Relaxed structures: LiAlO2

In strained LiAlO2, one Al atom in 13 was replaced by Ge or Pb. All runs used one cell of 52 atoms, in which the atoms and the lattice normal to the strained plane relaxed.

LiAlO2 (R-3m), under +1% of biaxial strain in the (0001) plane ({111} on the underlying cubic axes), relaxed in PBEsol (VASP):
{"group": "R-3m", "cell": {"a": 2.831, "c": 14.152}, "sites": [["Al", "3b", 0, 0, 0.5], ["Li", "3a", 0, 0, 0], ["O", "6c", 0, 0, 0.2386]]}

Ge substituting for Al in LiAlO2 (R-3m), under +1% of biaxial strain in the (0001) plane ({111} on the underlying cubic axes), 1 in 13, spin-polarized, relaxed in PBEsol (VASP):
{"group": "R-3", "cell": {"a": 10.208, "c": 14.235}, "sites": [["Al", "18f", 0.0223, 0.5894, 0.1666], ["Al", "18f", 0.0505, 0.1791, 0.8328], ["Ge", "3b", 0, 0, 0.5], ["Li", "3a", 0, 0, 0], ["Li", "18f", 0.0285, 0.5914, 0.6657], ["Li", "18f", 0.0516, 0.1817, 0.3324], ["O", "6c", 0, 0, 0.2395], ["O", "18f", 0.0256, 0.5893, 0.9053], ["O", "18f", 0.0257, 0.5882, 0.4284], ["O", "18f", 0.0495, 0.1774, 0.0955], ["O", "18f", 0.0555, 0.193, 0.575]]}

Pb substituting for Al in LiAlO2 (R-3m), under +1% of biaxial strain in the (0001) plane ({111} on the underlying cubic axes), 1 in 13, spin-polarized, relaxed in PBEsol (VASP):
{"group": "R-3", "cell": {"a": 10.208, "c": 14.377}, "sites": [["Al", "18f", 0.018, 0.589, 0.1667], ["Al", "18f", 0.0493, 0.1784, 0.8323], ["Li", "3a", 0, 0, 0], ["Li", "18f", 0.0319, 0.5935, 0.6643], ["Li", "18f", 0.0513, 0.1858, 0.3298], ["O", "6c", 0, 0, 0.2405], ["O", "18f", 0.0254, 0.5883, 0.9052], ["O", "18f", 0.026, 0.5861, 0.4291], ["O", "18f", 0.0469, 0.1744, 0.0964], ["O", "18f", 0.0609, 0.2094, 0.5786], ["Pb", "3b", 0, 0, 0.5]]}
